Computed properties of BaCa3O4 (C2/m)

BaCa3O4 was built from SrCa3O4 (C2/m; itself made from CaO by substitution) by replacing Sr by Ba.

We optimised the atoms and lattice with plane-wave PBEsol in VASP, keeping the symmetry. We then ran the hybrid HSE06@PBE (GPAW) on the result. For comparison we relaxed it with the machine-learned potential MACE-MPA-0.

Computing times, on virtual CPUs of a shared server
Method | k-points | One run
PBEsol (VASP) | 8×8×4 | not given
revTPSS (VASP) | 8×8×4 | not given
HSE06@PBE (GPAW) | 4×4×3 | 6 min on 4 CPUs
MACE-MPA-0 | n/a | under 1 s on 1 CPU
One run is the wall time to compute the 8-atom cell from scratch, at fixed geometry with those k-points, plus any analysis of its bands, orbitals and charges, which differs between methods.

The crystal is monoclinic (C2/m). Its primitive cell in JSON:
{"lattice_angstrom": [[5.8263, -1.748, -0.0166], [5.8263, 1.748, -0.0166], [-1.0765, 0.0, 6.1078]], "species": ["O", "O", "O", "O", "Ca", "Ca", "Ca", "Ba"], "fractional": [[0.3735, 0.3735, 0.6053], [0.8622, 0.8622, 0.1499], [0.6265, 0.6265, 0.3947], [0.1378, 0.1378, 0.8501], [0.2538, 0.2538, 0.263], [0.7462, 0.7462, 0.737], [0.0, 0.0, 0.5], [0.5, 0.5, 0.0]]}

Ba has 6 O at 2.63 to 2.65 Å; Ca has 6 O at 2.33 to 2.68 Å.

At 0 K, PBEsol finds no imaginary vibration at the zone centre.

Band gap (eV): PBEsol gives 2.86, HSE06@PBE gives 4.73
Formation energy (eV/atom): PBEsol gives −2.852, MACE-MPA-0 gives −2.880
Volume per atom (Å³): PBEsol gives 15.54, MACE-MPA-0 gives 16.14
Bulk modulus (GPa): MACE-MPA-0 gives 82
Harmonic-mean hole mass (m_e): PBEsol gives 0.92
Highest TO phonon at Γ (cm⁻¹): PBEsol gives 465, MACE-MPA-0 gives 443

In PBEsol the gap is indirect; the valence edge is mainly O p; the conduction edge is mainly Ba d and Ca d.